Hexagonal TiW3CN3 from first principles

This crystal was modelled from NbW3CN3 (P-6m2; itself made from WN by substitution) by replacing Nb by Ti.

r2SCAN: meta-GGA DFT (our DFT code), gave the structure
PBEsol: plane-wave DFT (our DFT code), relaxed for itself

Computing times, on virtual CPUs of a shared AMD EPYC server
Method | k-points | One run
r2SCAN (our DFT code) | 7×7×12 | 31 s on 1 CPU
PBEsol (our DFT code) | 7×7×12 | 18 s on 1 CPU
SCAN (VASP) | 7×7×12 | not given
HSE06 (our DFT code) | 6×6×10 | 38 s on 4 CPUs
HSE12 (our DFT code) | 6×6×10 | 42 s on 4 CPUs
PBEsol+DMFT (w2dynamics) | 18×10×10 | not given
One run is the wall time to compute the 8-atom cell from scratch, at fixed geometry with those k-points, plus any analysis of its bands, orbitals and charges, which differs between methods. DMFT's k-points and times are for primitive cells, which can have fewer atoms, and one run covers its bands and all the iterations of its loop.

The formation energy's elemental references include diamond-cubic C. The resistivity is only the part that phonons cause in a perfect, ordered crystal, by the Boltzmann equation with harmonic phonons and no thermal expansion. In tests, half of 74 compounds measured 1.1 to 2 times r2SCAN's value, or 1.2 to 2.1 times PBEsol's, in part from their defects. A quarter measured more, carbides often several times as much, and a few about a third less than was computed. Spin-orbit coupling is left out, and can matter with W: in tests with Ta, W, Re, Ir and Pt, leaving it out put the resistivity 4 to 36% low. The mean over directions is the inverse of the mean conductivity, and is near a polycrystal's value.

The crystal is hexagonal (P-6m2). Its primitive cell in POSCAR format:
TiW3CN3
1.0
5.7575 0 0
-2.8787 4.9861 0
0 0 2.7996
C N Ti W
1 3 1 3
Direct
0.3333 0.6667 0
0.3319 0.1659 0
0.8341 0.1659 0
0.8341 0.6681 0
0 0 0.5
0.9991 0.4996 0.5
0.5004 0.0009 0.5
0.5004 0.4996 0.5

At 0 K, r2SCAN finds no imaginary vibration in a supercell of 160 atoms.

Formation energy (eV/atom): r2SCAN gives −0.771, PBEsol gives −0.817
Volume per atom (Å³): r2SCAN gives 10.05, PBEsol gives 9.91
Resistivity from phonons at 300 K (mean over directions), in μΩ cm: r2SCAN gives 17.6, PBEsol gives 15.7
Bulk modulus (GPa): PBEsol gives 384

It has no band gap in r2SCAN, and the states at the Fermi level are mainly W d. It has none in HSE06 or HSE12 either. Dynamical mean-field theory (PBEsol+DMFT in w2dynamics; U = 4.6 eV and J = 0.57 eV on Ti d; a static U of 6 eV on N p) describes the paramagnet at 600 K. Such results depend on U and J, and some true Mott insulators stay metals. The paramagnet is a Fermi liquid. It has a mass enhancement of 1.0 and no large unscreened d moment.